Relaxed structures: Cd4Sb2S

In Cd4Sb2S, every S atom was replaced by Se or Te. Each began in the structure of Cd4Sb2S, and the atoms and the lattice relaxed within its symmetry.

Cd4Sb2S (I4/mmm), unstable to distortion according to a learned potential, relaxed in PBEsol (GPAW):
{"group": "I4/mmm", "cell": {"a": 5.179, "c": 13.912}, "sites": [["Cd", "4c", 0, 0.5, 0], ["Cd", "4e", 0, 0, 0.1829], ["S", "2a", 0, 0, 0], ["Sb", "4e", 0, 0, 0.3777]]}

Cd4Sb2S (I4/mmm), unstable to distortion according to a learned potential, relaxed in PBEsol+D3(BJ) (our DFT code):
{"group": "I4/mmm", "cell": {"a": 5.079, "c": 13.892}, "sites": [["Cd", "4c", 0, 0.5, 0], ["Cd", "4e", 0, 0, 0.1823], ["S", "2a", 0, 0, 0], ["Sb", "4e", 0, 0, 0.3758]]}

Cd4Sb2S (I4/mmm), unstable to distortion according to a learned potential, relaxed in BEEF-vdW (VASP):
{"group": "I4/mmm", "cell": {"a": 5.374, "c": 14.34}, "sites": [["Cd", "4c", 0, 0.5, 0], ["Cd", "4e", 0, 0, 0.1839], ["S", "2a", 0, 0, 0], ["Sb", "4e", 0, 0, 0.3787]]}

Cd4Sb2S (I4/mmm), unstable to distortion according to a learned potential, relaxed in r2SCAN+D3(BJ)-ATM+SOC (our DFT code):
{"group": "I4/mmm", "cell": {"a": 5.222, "c": 14.018}, "sites": [["Cd", "4c", 0, 0.5, 0], ["Cd", "4e", 0, 0, 0.1823], ["S", "2a", 0, 0, 0], ["Sb", "4e", 0, 0, 0.3748]]}

Cd4Sb2S (I4/mmm), unstable to distortion according to a learned potential, relaxed in WC (SIESTA):
{"group": "I4/mmm", "cell": {"a": 5.153, "c": 14.16}, "sites": [["Cd", "4c", 0, 0.5, 0], ["Cd", "4e", 0, 0, 0.1812], ["S", "2a", 0, 0, 0], ["Sb", "4e", 0, 0, 0.3754]]}

Cd4Sb2Se (I4/mmm), unstable to distortion according to a learned potential, relaxed in PBEsol (GPAW):
{"group": "I4/mmm", "cell": {"a": 5.321, "c": 14.031}, "sites": [["Cd", "4c", 0, 0.5, 0], ["Cd", "4e", 0, 0, 0.1892], ["Sb", "4e", 0, 0, 0.3825], ["Se", "2a", 0, 0, 0]]}

Cd4Sb2Se (I4/mmm), unstable to distortion according to a learned potential, relaxed in PBEsol+D3(BJ) (our DFT code):
{"group": "I4/mmm", "cell": {"a": 5.23, "c": 13.955}, "sites": [["Cd", "4c", 0, 0.5, 0], ["Cd", "4e", 0, 0, 0.1886], ["Sb", "4e", 0, 0, 0.3812], ["Se", "2a", 0, 0, 0]]}

Cd4Sb2Se (I4/mmm), unstable to distortion according to a learned potential, relaxed in BEEF-vdW (VASP):
{"group": "I4/mmm", "cell": {"a": 5.53, "c": 14.488}, "sites": [["Cd", "4c", 0, 0.5, 0], ["Cd", "4e", 0, 0, 0.1903], ["Sb", "4e", 0, 0, 0.3835], ["Se", "2a", 0, 0, 0]]}

Cd4Sb2Se (I4/mmm), unstable to distortion according to a learned potential, relaxed in r2SCAN+D3(BJ)-ATM+SOC (our DFT code):
{"group": "I4/mmm", "cell": {"a": 5.369, "c": 14.112}, "sites": [["Cd", "4c", 0, 0.5, 0], ["Cd", "4e", 0, 0, 0.1883], ["Sb", "4e", 0, 0, 0.3794], ["Se", "2a", 0, 0, 0]]}

Cd4Sb2Se (I4/mmm), unstable to distortion according to a learned potential, relaxed in HSE06 (our DFT code):
{"group": "I4/mmm", "cell": {"a": 5.424, "c": 14.123}, "sites": [["Cd", "4c", 0, 0.5, 0], ["Cd", "4e", 0, 0, 0.1887], ["Sb", "4e", 0, 0, 0.3803], ["Se", "2a", 0, 0, 0]]}

Cd4Sb2Se (I4/mmm), unstable to distortion according to a learned potential, relaxed in WC (SIESTA):
{"group": "I4/mmm", "cell": {"a": 5.32, "c": 14.225}, "sites": [["Cd", "4c", 0, 0.5, 0], ["Cd", "4e", 0, 0, 0.188], ["Sb", "4e", 0, 0, 0.3811], ["Se", "2a", 0, 0, 0]]}

Cd4Sb2Te (I4/mmm), unstable to distortion according to a learned potential, relaxed in PBEsol (GPAW):
{"group": "I4/mmm", "cell": {"a": 5.555, "c": 14.209}, "sites": [["Cd", "4c", 0, 0.5, 0], ["Cd", "4e", 0, 0, 0.1983], ["Sb", "4e", 0, 0, 0.3895], ["Te", "2a", 0, 0, 0]]}

Cd4Sb2Te (I4/mmm), unstable to distortion according to a learned potential, relaxed in PBEsol+D3(BJ) (our DFT code):
{"group": "I4/mmm", "cell": {"a": 5.463, "c": 14.118}, "sites": [["Cd", "4c", 0, 0.5, 0], ["Cd", "4e", 0, 0, 0.1978], ["Sb", "4e", 0, 0, 0.3882], ["Te", "2a", 0, 0, 0]]}

Cd4Sb2Te (I4/mmm), unstable to distortion according to a learned potential, relaxed in BEEF-vdW (VASP):
{"group": "I4/mmm", "cell": {"a": 5.787, "c": 14.709}, "sites": [["Cd", "4c", 0, 0.5, 0], ["Cd", "4e", 0, 0, 0.1997], ["Sb", "4e", 0, 0, 0.3909], ["Te", "2a", 0, 0, 0]]}

Cd4Sb2Te (I4/mmm), unstable to distortion according to a learned potential, relaxed in r2SCAN+D3(BJ)-ATM+SOC (our DFT code):
{"group": "I4/mmm", "cell": {"a": 5.612, "c": 14.317}, "sites": [["Cd", "4c", 0, 0.5, 0], ["Cd", "4e", 0, 0, 0.1977], ["Sb", "4e", 0, 0, 0.3866], ["Te", "2a", 0, 0, 0]]}

Cd4Sb2Te (I4/mmm), unstable to distortion according to a learned potential, relaxed in HSE06 (our DFT code):
{"group": "I4/mmm", "cell": {"a": 5.668, "c": 14.326}, "sites": [["Cd", "4c", 0, 0.5, 0], ["Cd", "4e", 0, 0, 0.1983], ["Sb", "4e", 0, 0, 0.3878], ["Te", "2a", 0, 0, 0]]}

Cd4Sb2Te (I4/mmm), unstable to distortion according to a learned potential, relaxed in WC (SIESTA):
{"group": "I4/mmm", "cell": {"a": 5.572, "c": 14.397}, "sites": [["Cd", "4c", 0, 0.5, 0], ["Cd", "4e", 0, 0, 0.1975], ["Sb", "4e", 0, 0, 0.3887], ["Te", "2a", 0, 0, 0]]}

Cd4Sb2Se (I4/mmm), held on the lattice of Cd4Sb2S, relaxed in r2SCAN (our DFT code):
{"group": "I4/mmm", "cell": {"a": 5.262, "c": 14.049}, "sites": [["Cd", "4c", 0, 0.5, 0], ["Cd", "4e", 0, 0, 0.1877], ["Sb", "4e", 0, 0, 0.3781], ["Se", "2a", 0, 0, 0]]}

Cd4Sb2Se (I4/mmm), held on the lattice of Cd4Sb2S, relaxed in PBEsol (GPAW):
{"group": "I4/mmm", "cell": {"a": 5.179, "c": 13.911}, "sites": [["Cd", "4c", 0, 0.5, 0], ["Cd", "4e", 0, 0, 0.1885], ["Sb", "4e", 0, 0, 0.3806], ["Se", "2a", 0, 0, 0]]}

Cd4Sb2Se (I4/mmm), held on the lattice of Cd4Sb2S, relaxed in PBEsol+D3(BJ) (our DFT code):
{"group": "I4/mmm", "cell": {"a": 5.08, "c": 13.887}, "sites": [["Cd", "4c", 0, 0.5, 0], ["Cd", "4e", 0, 0, 0.1877], ["Sb", "4e", 0, 0, 0.3787], ["Se", "2a", 0, 0, 0]]}

Cd4Sb2Se (I4/mmm), held on the lattice of Cd4Sb2S, relaxed in BEEF-vdW (VASP):
{"group": "I4/mmm", "cell": {"a": 5.374, "c": 14.341}, "sites": [["Cd", "4c", 0, 0.5, 0], ["Cd", "4e", 0, 0, 0.1895], ["Sb", "4e", 0, 0, 0.3817], ["Se", "2a", 0, 0, 0]]}

Cd4Sb2Se (I4/mmm), held on the lattice of Cd4Sb2S, relaxed in r2SCAN+D3(BJ)-ATM+SOC (our DFT code):
{"group": "I4/mmm", "cell": {"a": 5.222, "c": 14.018}, "sites": [["Cd", "4c", 0, 0.5, 0], ["Cd", "4e", 0, 0, 0.1875], ["Sb", "4e", 0, 0, 0.3776], ["Se", "2a", 0, 0, 0]]}

Cd4Sb2Se (I4/mmm), held on the lattice of Cd4Sb2S, relaxed in HSE06 (our DFT code):
{"group": "I4/mmm", "cell": {"a": 5.279, "c": 14.011}, "sites": [["Cd", "4c", 0, 0.5, 0], ["Cd", "4e", 0, 0, 0.1879], ["Sb", "4e", 0, 0, 0.3787], ["Se", "2a", 0, 0, 0]]}

Cd4Sb2Se (I4/mmm), held on the lattice of Cd4Sb2S, relaxed in WC (SIESTA):
{"group": "I4/mmm", "cell": {"a": 5.153, "c": 14.158}, "sites": [["Cd", "4c", 0, 0.5, 0], ["Cd", "4e", 0, 0, 0.1869], ["Sb", "4e", 0, 0, 0.3782], ["Se", "2a", 0, 0, 0]]}
